Relaxed structures: Mg2SnGeO6

In Mg2SnGeO6, every Sn atom was replaced by Si, Ti or Hf. Each began in the structure of Mg2SnGeO6, and the atoms and the lattice relaxed within its symmetry.

Mg2SnGeO6 (R3), relaxed in r2SCAN (VASP):
{"group": "R3", "cell": {"a": 5.113, "c": 13.748}, "sites": [["Ge", "3a", 0, 0, 0.5966], ["Mg", "3a", 0, 0, 0.1083], ["Mg", "3a", 0, 0, 0.8946], ["O", "9b", 0.0324, 0.6959, 0.665], ["O", "9b", 0.0481, 0.3739, 0.1708], ["Sn", "3a", 0, 0, 0.3932]]}

Mg2SiGeO6 (R3), relaxed in r2SCAN (VASP):
{"group": "R3", "cell": {"a": 4.913, "c": 13.057}, "sites": [["Ge", "3a", 0, 0, 0.6029], ["Mg", "3a", 0, 0, 0.1063], ["Mg", "3a", 0, 0, 0.8935], ["O", "9b", 0.0059, 0.2811, 0.4964], ["O", "9b", 0.0184, 0.6713, 0.0012], ["Si", "3a", 0, 0, 0.4043]]}

Mg2TiGeO6 (R3), relaxed in r2SCAN (VASP):
{"group": "R3", "cell": {"a": 5.04, "c": 13.508}, "sites": [["Ge", "3a", 0, 0, 0.4037], ["Mg", "3a", 0, 0, 0.1057], ["Mg", "3a", 0, 0, 0.8916], ["O", "9b", 0.0003, 0.6555, 0.6667], ["O", "9b", 0.0016, 0.2865, 0.4978], ["Ti", "3a", 0, 0, 0.6054]]}

Mg2TiGeO6 (R3), relaxed in PBE (GPAW):
{"group": "R3", "cell": {"a": 5.103, "c": 13.663}, "sites": [["Ge", "3a", 0, 0, 0.4041], ["Mg", "3a", 0, 0, 0.1062], ["Mg", "3a", 0, 0, 0.8901], ["O", "9b", 0.0001, 0.6582, 0.6665], ["O", "9b", 0.0482, 0.3815, 0.1647], ["Ti", "3a", 0, 0, 0.6059]]}

Mg2HfGeO6 (R3), relaxed in r2SCAN (VASP):
{"group": "R3", "cell": {"a": 5.127, "c": 13.711}, "sites": [["Ge", "3a", 0, 0, 0.4038], ["Hf", "3a", 0, 0, 0.6093], ["Mg", "3a", 0, 0, 0.1052], ["Mg", "3a", 0, 0, 0.8906], ["O", "9b", 0.0005, 0.635, 0.6677], ["O", "9b", 0.0071, 0.2912, 0.496]]}

Mg2HfGeO6 (R3), relaxed in PBE (GPAW):
{"group": "R3", "cell": {"a": 5.198, "c": 13.905}, "sites": [["Ge", "3a", 0, 0, 0.5961], ["Hf", "3a", 0, 0, 0.3909], ["Mg", "3a", 0, 0, 0.1109], ["Mg", "3a", 0, 0, 0.8948], ["O", "9b", 0.0313, 0.6973, 0.6654], ["O", "9b", 0.0488, 0.3763, 0.1704]]}

Mg2TiGeO6 (R3), held on the lattice of Mg2SnGeO6, relaxed in r2SCAN (VASP):
{"group": "R3", "cell": {"a": 5.113, "c": 13.744}, "sites": [["Ge", "3a", 0, 0, 0.4044], ["Mg", "3a", 0, 0, 0.106], ["Mg", "3a", 0, 0, 0.8898], ["O", "9b", 0.0005, 0.2838, 0.4977], ["O", "9b", 0.0094, 0.6733, 0.0004], ["Ti", "3a", 0, 0, 0.6055]]}

Mg2TiGeO6 (R3), held on the lattice of Mg2SnGeO6, relaxed in PBE (GPAW):
{"group": "R3", "cell": {"a": 5.179, "c": 13.915}, "sites": [["Ge", "3a", 0, 0, 0.4053], ["Mg", "3a", 0, 0, 0.1065], ["Mg", "3a", 0, 0, 0.8876], ["O", "9b", 0.0062, 0.6695, 0.0002], ["O", "9b", 0.0509, 0.3829, 0.1645], ["Ti", "3a", 0, 0, 0.6065]]}
